BiSbTi4O11 (Cm)

This crystal was built from Bi2Ti4O11 (C2/m) by replacing 50% of the Bi by Sb in an ordered pattern.

Method
The geometry is from HSE06 (our DFT code, 420 eV cutoff) under symmetry constraints. Single-point runs followed with the hybrid DD-RSH-CAM+SOC (our DFT code). Values from r2SCAN (our DFT code) follow a separate relaxation.

Computing times, on virtual CPUs of a shared AMD EPYC server
Method | k-points | One run
HSE06 (our DFT code) | 4×4×4 | 2.2 min on 2 CPUs
r2SCAN (our DFT code) | 6×6×6 | 3.1 min on 1 CPU
mBJ (VASP) | 6×6×6 | not given
DD-RSH-CAM+SOC (our DFT code) | 4×4×4 | 8.5 min on 8 CPUs
One run is the wall time to compute the 17-atom cell from scratch, at fixed geometry with those k-points, plus any analysis of its bands, orbitals and charges, which differs between methods. One run of DD-RSH-CAM+SOC (our DFT code) leaves out the run for its permittivity. Semilocal runs correct the energies, forces and stresses of HSE06 (our DFT code) for a coarse k-mesh, and a single run's time leaves them out.

A machine-learned potential finds that this structure, once disturbed, distorts and gains at least 12 meV per atom. DD-RSH-CAM is a range-separated dielectric-dependent hybrid on PBE, with full exact exchange at short range and a share 1/ε∞ at long range. Its range is here the published mean, and isn't fitted. By the cell's electronic permittivity in r2SCAN, 1/ε∞ is 16.5%. The HSE06 k-mesh is coarse, which can put its gap about 0.05 eV off.

Properties
Property | HSE06 | r2SCAN | DD-RSH-CAM+SOC
Band gap (eV) | 3.27 | 2.26 | 3.81
Formation energy (eV/atom) | −2.598 | −2.733 | n/a
Volume per atom (Å³) | 12.08 | 12.14 | n/a
Harmonic-mean electron mass (m_e) | n/a | 1.454 | n/a

In HSE06 the gap is indirect.

Stability
At 0 K, HSE06 finds it unstable, with imaginary vibration at the zone centre (down to 157i cm⁻¹).

Structure
The crystal is monoclinic (Cm). Its primitive cell in extended XYZ format, in Å:
17
Lattice="0 -3.7368 0 -7.401 1.8684 0.0092 -0.4552 1.8684 -7.4233" pbc="T T T"
O -7.355 -1.868 0
O -4.161 -1.868 -2.444
O -3.708 1.868 -4.954
O -1.059 -1.868 -4.763
O -6.771 1.868 -2.622
O -5.051 0 -7.031
O -2.779 0 -0.307
O -1.301 -1.868 -1.782
O -6.548 1.868 -5.625
O -5.601 0 -4.224
O -2.269 0 -3.146
Ti -2.395 -1.868 -3.486
Ti -5.448 1.868 -3.976
Ti -7.021 0 -5.783
Ti -0.835 0 -1.633
Sb -3.168 0 -6.446
Bi -4.781 0 -1.081